Relaxed structures: WSTe

Sheets with different numbers of (001) layers were taken from layered WSTe, stacked as in the bulk. Indices refer to the conventional cell of the ordered crystal (Pm). Each sheet stands free in vacuum, and its atoms and in-plane lattice relaxed.

WSTe (Pm), relaxed in PBE+D3(BJ) (VASP):
{"group": "Pm", "cell": {"a": 5.894, "b": 3.309, "c": 13.135, "beta": 90.29}, "sites": [["S", "1a", 0.1605, 0, 0.399], ["S", "1a", 0.68, 0, 0.1128], ["S", "1b", 0.6587, 0.5, 0.3532], ["S", "1b", 0.8399, 0.5, 0.9222], ["Te", "1a", 0.3375, 0, 0.8588], ["Te", "1a", 0.8194, 0, 0.6493], ["Te", "1b", 0.1839, 0.5, 0.1778], ["Te", "1b", 0.3157, 0.5, 0.6101], ["W", "1a", 0.0558, 0, 0.0223], ["W", "1a", 0.5546, 0, 0.4776], ["W", "1b", 0.464, 0.5, 0.0138], ["W", "1b", 0.9301, 0.5, 0.4936]]}

WSTe (Pm), relaxed in optB88-vdW (CP2K):
{"group": "Pm", "cell": {"a": 5.951, "b": 3.385, "c": 13.806, "beta": 90.01}, "sites": [["S", "1a", 0.1623, 0, 0.5988], ["S", "1a", 0.6731, 0, 0.8917], ["S", "1b", 0.6599, 0.5, 0.6416], ["S", "1b", 0.8401, 0.5, 0.0699], ["Te", "1a", 0.3406, 0, 0.1341], ["Te", "1a", 0.8245, 0, 0.3585], ["Te", "1b", 0.1737, 0.5, 0.8264], ["Te", "1b", 0.3195, 0.5, 0.396], ["W", "1a", 0.0545, 0, 0.9763], ["W", "1a", 0.5606, 0, 0.5232], ["W", "1b", 0.4589, 0.5, 0.9844], ["W", "1b", 0.9322, 0.5, 0.5085]]}

A sheet of WSTe (Pm), 1 layer, relaxed in PBE+D3(BJ) (VASP):
6
Lattice="5.7923 0 0 0 3.2792 0 0 0 17.1884" pbc="T T F"
Te 1.958 0 6.463
S 4.872 1.64 7.318
W 2.685 1.64 8.535
W 0.326 0 8.644
S 3.932 0 9.861
Te 1.054 1.64 10.716

A sheet of WSTe (Pm), 1 layer, relaxed in optB88-vdW (CP2K):
6
Lattice="5.8243 0 0 0 3.3662 0 0 0 17.1884" pbc="T T F"
Te 2 0 6.439
S 4.914 1.683 7.349
W 2.687 1.683 8.528
W 0.341 0 8.651
S 3.938 0 9.83
Te 1.028 1.683 10.741

A sheet of WSTe (Pm), 2 layers, relaxed in PBE+D3(BJ) (VASP):
12
Lattice="5.8975 0 0 0 3.3009 0 0 0 23.3804" pbc="T T F"
Te 1.979 0 6.452
S 4.951 1.65 7.313
W 2.726 1.65 8.505
W 0.321 0 8.618
S 3.993 0 9.809
Te 1.072 1.65 10.668
S 3.865 1.65 13.021
S 0.935 0 13.612
W 3.24 0 14.659
W 5.467 1.65 14.855
Te 1.824 1.65 16.436
Te 4.8 0 16.883

A sheet of WSTe (Pm), 2 layers, relaxed in optB88-vdW (CP2K):
12
Lattice="5.9477 0 0 0 3.3795 0 0 0 23.3804" pbc="T T F"
Te 2.019 0 6.307
S 4.997 1.69 7.216
W 2.73 1.69 8.382
W 0.325 0 8.497
S 4.003 0 9.668
Te 1.039 1.69 10.57
S 3.888 1.69 13.139
S 0.933 0 13.725
W 3.293 0 14.775
W 5.512 1.69 14.971
Te 1.863 1.69 16.553
Te 4.868 0 17.027
